Relaxed structures: IrCu

The crystal structure of IrCu was changed from P-1 to CsCl type or CuPt type. The composition was held, and the atoms and the lattice relaxed within each structure's symmetry.

IrCu (P-1), unstable to distortion according to a learned potential, relaxed in PBEsol (VASP):
{"group": "P-1", "cell": {"a": 4.337, "b": 5.998, "c": 6.024, "alpha": 66.41, "beta": 75.62, "gamma": 72.77}, "sites": [["Cu", "1a", 0, 0, 0], ["Cu", "2i", 0.0674, 0.2647, 0.5834], ["Cu", "2i", 0.2086, 0.8092, 0.6937], ["Ir", "1h", 0.5, 0.5, 0.5], ["Ir", "2i", 0.23, 0.462, 0.1222], ["Ir", "2i", 0.4166, 0.9827, 0.2211]]}

IrCu (Pm-3m), unstable to distortion according to a learned potential, relaxed in r2SCAN (VASP):
{"group": "Pm-3m", "cell": {"a": 2.953}, "sites": [["Cu", "1a", 0, 0, 0], ["Ir", "1b", 0.5, 0.5, 0.5]]}
